Relaxed structures: Fe6Co

Films of Fe6Co with (11-20) faces were cut to different thicknesses. Each has the bulk's composition, and bare surfaces. Indices refer to the conventional cell of the ordered crystal (R-3). On the cubic axes of the simpler crystal in which Fe and Co aren't told apart, (11-20) is of the type {321}. The in-plane lattice was held at the bulk's, and all atoms relaxed.

The (11-20) surface of Fe6Co (R-3), 5.2 Å film, spin-polarized, relaxed in PBEsol:
7
Lattice="2.4218 0 0 -0.8073 6.0391 0 0 0 17.4797" pbc="T T F"
Fe 0.116 2.585 6.566
Fe 1.652 4.737 7.253
Fe 1.566 0.841 7.964
Co 0.807 3.02 8.74
Fe 0.048 5.198 9.515
Fe -0.037 1.302 10.227
Fe 1.498 3.454 10.914

The (11-20) surface of Fe6Co (R-3), 10.5 Å film, spin-polarized, relaxed in PBEsol:
14
Lattice="2.4218 0 0 -0.8073 6.0391 0 0 0 22.7097" pbc="T T F"
Fe 0.117 2.582 6.59
Fe 1.639 4.742 7.227
Fe 1.555 0.836 7.95
Co 0.827 3.018 8.744
Fe -0.009 5.175 9.467
Fe -0.006 1.298 10.228
Fe 1.623 3.456 10.993
Fe 0.799 5.603 11.717
Fe 0.813 1.722 12.482
Fe 0.009 3.883 13.243
Co 2.402 0.002 13.966
Fe 1.674 2.183 14.759
Fe 0.783 4.317 15.483
Fe 0.69 0.438 16.12

The (11-20) surface of Fe6Co (R-3), 15.7 Å film, spin-polarized, relaxed in PBEsol:
21
Lattice="2.4218 0 0 -0.8073 6.0391 0 0 0 27.9396" pbc="T T F"
Fe 0.124 2.58 6.597
Fe 1.649 4.741 7.238
Fe 1.563 0.834 7.957
Co 0.832 3.018 8.747
Fe -0.005 5.174 9.473
Fe -0.005 1.297 10.228
Fe 1.628 3.457 10.992
Fe 0.811 5.606 11.729
Fe 0.807 1.721 12.472
Fe 0.001 3.881 13.225
Co 0 0 13.97
Fe 1.613 2.158 14.714
Fe 0.807 4.318 15.468
Fe 0.804 0.433 16.211
Fe -0.013 2.583 16.947
Fe 1.619 4.743 17.711
Fe 1.619 0.865 18.467
Co 0.782 3.022 19.193
Fe 0.052 5.205 19.983
Fe -0.035 1.298 20.702
Fe 1.491 3.459 21.342
